Relaxed structures: TiSbSe2Te2

Sheets with different numbers of (100) layers were taken from layered TiSbSe2Te2, stacked as in the bulk. Indices refer to the conventional cell of the ordered crystal (Pm). Each sheet stands free in vacuum, and its atoms and in-plane lattice relaxed.

TiSbSe2Te2 (Pm), relaxed in PBE+D3(BJ) (GPAW):
{"group": "Pm", "cell": {"a": 6.03, "b": 3.702, "c": 7.013, "beta": 92.28}, "sites": [["Sb", "1a", 0.9816, 0, 0.0102], ["Se", "1a", 0.2538, 0, 0.3503], ["Se", "1b", 0.7331, 0.5, 0.2027], ["Te", "1a", 0.7289, 0, 0.6446], ["Te", "1b", 0.284, 0.5, 0.8121], ["Ti", "1b", 0.0186, 0.5, 0.4801]]}

A sheet of TiSbSe2Te2 (Pm), 1 layer, relaxed in PBE+D3(BJ) (GPAW):
6
Lattice="6.9025 0 0 0 3.6927 0 0 0 16.4369" pbc="T T F"
Te 2.394 0 6.487
Se 5.458 1.846 6.598
Sb 6.865 0 8.101
Ti 3.565 1.846 8.309
Se 4.54 0 9.718
Te 1.336 1.846 9.953

A sheet of TiSbSe2Te2 (Pm), 2 layers, relaxed in PBE+D3(BJ) (GPAW):
12
Lattice="6.9303 0 0 0 3.6917 0 0 0 23.3553" pbc="T T F"
Te 2.447 0 6.886
Se 5.454 1.846 6.979
Sb 6.912 0 8.428
Ti 3.587 1.846 8.747
Se 4.581 0 10.128
Te 1.314 1.846 10.316
Te 2.671 0 13.044
Se 5.74 1.846 13.123
Sb 0.214 0 14.637
Ti 3.865 1.846 14.831
Se 4.823 0 16.253
Te 1.624 1.846 16.469
